Relaxed structures: Ag

In pure Ag, one Ag atom in 27 was replaced by Ge, Nb or Ru. All runs used one cell of 27 atoms, in which the atoms and the lattice relaxed.

Ag (Fm-3m), relaxed in HSEsol:
{"group": "Fm-3m", "cell": {"a": 4.07}, "sites": [["Ag", "4a", 0, 0, 0]]}

Ge substituting for Ag in Ag (Fm-3m), 1 in 27, relaxed in r2SCAN:
{"group": "Fm-3m", "cell": {"a": 12.317}, "sites": [["Ag", "24e", 0, 0, 0.3339], ["Ag", "32f", 0.1666, 0.1666, 0.3334], ["Ag", "48h", 0, 0.1668, 0.1668], ["Ge", "4a", 0, 0, 0]]}

Ge substituting for Ag in Ag (Fm-3m), 1 in 27, relaxed in PBEsol:
{"group": "Fm-3m", "cell": {"a": 12.168}, "sites": [["Ag", "24e", 0, 0, 0.3338], ["Ag", "32f", 0.1667, 0.1667, 0.3333], ["Ag", "48h", 0, 0.1666, 0.1666], ["Ge", "4a", 0, 0, 0]]}

Ge substituting for Ag in Ag (Fm-3m), 1 in 27, relaxed in HSE06:
{"group": "Fm-3m", "cell": {"a": 12.416}, "sites": [["Ag", "24e", 0, 0, 0.3338], ["Ag", "32f", 0.1666, 0.1666, 0.3334], ["Ag", "48h", 0, 0.1665, 0.1665], ["Ge", "4a", 0, 0, 0]]}

Ge substituting for Ag in Ag (Fm-3m), 1 in 27, relaxed in HSEsol:
{"group": "Fm-3m", "cell": {"a": 12.214}, "sites": [["Ag", "24e", 0, 0, 0.3338], ["Ag", "32f", 0.1666, 0.1666, 0.3334], ["Ag", "48h", 0, 0.1665, 0.1665], ["Ge", "4a", 0, 0, 0]]}

Nb substituting for Ag in Ag (Fm-3m), 1 in 27, relaxed in r2SCAN:
{"group": "Fm-3m", "cell": {"a": 12.328}, "sites": [["Ag", "24e", 0, 0, 0.3336], ["Ag", "32f", 0.1664, 0.1664, 0.3336], ["Ag", "48h", 0, 0.1664, 0.1664], ["Nb", "4a", 0, 0, 0]]}

Nb substituting for Ag in Ag (Fm-3m), 1 in 27, relaxed in PBEsol:
{"group": "Fm-3m", "cell": {"a": 12.176}, "sites": [["Ag", "24e", 0, 0, 0.3336], ["Ag", "32f", 0.1665, 0.1665, 0.3335], ["Ag", "48h", 0, 0.1664, 0.1664], ["Nb", "4a", 0, 0, 0]]}

Nb substituting for Ag in Ag (Fm-3m), 1 in 27, relaxed in HSE06:
{"group": "Fm-3m", "cell": {"a": 12.422}, "sites": [["Ag", "24e", 0, 0, 0.3335], ["Ag", "32f", 0.1663, 0.1663, 0.3337], ["Ag", "48h", 0, 0.166, 0.166], ["Nb", "4a", 0, 0, 0]]}

Nb substituting for Ag in Ag (Fm-3m), 1 in 27, relaxed in HSEsol:
{"group": "Fm-3m", "cell": {"a": 12.22}, "sites": [["Ag", "24e", 0, 0, 0.3336], ["Ag", "32f", 0.1664, 0.1664, 0.3336], ["Ag", "48h", 0, 0.1663, 0.1663], ["Nb", "4a", 0, 0, 0]]}

Ru substituting for Ag in Ag (Fm-3m), 1 in 27, relaxed in r2SCAN:
{"group": "Fm-3m", "cell": {"a": 12.273}, "sites": [["Ag", "24e", 0, 0, 0.3335], ["Ag", "32f", 0.1666, 0.1666, 0.3334], ["Ag", "48h", 0, 0.1652, 0.1652], ["Ru", "4a", 0, 0, 0]]}

Ru substituting for Ag in Ag (Fm-3m), 1 in 27, relaxed in PBEsol:
{"group": "Fm-3m", "cell": {"a": 12.125}, "sites": [["Ag", "24e", 0, 0, 0.3335], ["Ag", "32f", 0.1666, 0.1666, 0.3334], ["Ag", "48h", 0, 0.1654, 0.1654], ["Ru", "4a", 0, 0, 0]]}

Ru substituting for Ag in Ag (Fm-3m), 1 in 27, relaxed in HSE06:
{"group": "Fm-3m", "cell": {"a": 12.366}, "sites": [["Ag", "24e", 0, 0, 0.3334], ["Ag", "32f", 0.1665, 0.1665, 0.3335], ["Ag", "48h", 0, 0.1646, 0.1646], ["Ru", "4a", 0, 0, 0]]}

Ru substituting for Ag in Ag (Fm-3m), 1 in 27, relaxed in HSEsol:
{"group": "Fm-3m", "cell": {"a": 12.167}, "sites": [["Ag", "24e", 0, 0, 0.3334], ["Ag", "32f", 0.1665, 0.1665, 0.3335], ["Ag", "48h", 0, 0.165, 0.165], ["Ru", "4a", 0, 0, 0]]}
